Tetragonal CsP4F13 from first principles

CsP4F13 was built from CsAs4F13 (I-4) by replacing As by P.

Our DFT code relaxed the cell in PBEsol, with our DFT code's soft PAW datasets, plane waves to 420 eV, Gaussian smearing of 0.02 eV. That geometry also served for the hybrid HSE06@PBE (GPAW). A copy was also relaxed with r2SCAN (our DFT code).

Computing times, on virtual CPUs of a shared Intel Xeon (Granite Rapids) server
Method | k-points | One run
PBEsol (our DFT code) | 4×4×4 | 93 s on 1 CPU
r2SCAN (our DFT code) | 4×4×4 | 2.3 min on 2 CPUs
HSE06@PBE (GPAW) | 2×2×2 | not given
One run is the wall time to compute the 18-atom cell from scratch, at fixed geometry with those k-points, plus any analysis of its bands, orbitals and charges, which differs between methods.

The formation energy's elemental references include orthorhombic P.

{"space_group": "I-4 (No. 82)", "abc_angstrom": [9.744, 9.744, 6.799], "angles": [90, 90, 90], "sites": [["F", "8g", 0.6825, 0.1027, 0.02], ["F", "8g", 0.2617, 0.4155, 0.2084], ["F", "2c", 0, 0.5, 0.25], ["F", "8g", 0.1913, 0.0815, 0.3693], ["P", "8g", 0.1813, 0.4596, 0.0136], ["Cs", "2a", 0, 0, 0]]}

P has 4 F at 1.60 to 2.42 Å.

At 0 K, PBEsol finds almost no stiffness against one strain.

Property | PBEsol | HSE06@PBE | r2SCAN
Band gap (eV) | 4.55 | 6.19 | 5.02
Formation energy (eV/atom) | −2.417 | n/a | −2.551
Volume per atom (Å³) | 17.93 | n/a | 17.32
Harmonic-mean electron mass (m_e) | 6.329 | n/a | 5.561
Harmonic-mean hole mass (m_e) | 3.79 | n/a | 3.35
Long-wavelength refractive index | 1.46 | n/a | n/a
Highest TO phonon at Γ (cm⁻¹) | 815 | n/a | n/a

In PBEsol the gap is indirect; the valence edge is mainly F p and P s. In VASP, PBEsol gives a volume per atom of 17.23 Å³ and a harmonic-mean electron mass of 5.092 m_e. The machine-learned potential SevenNet-0 has no result, as it relaxes the crystal to another structure.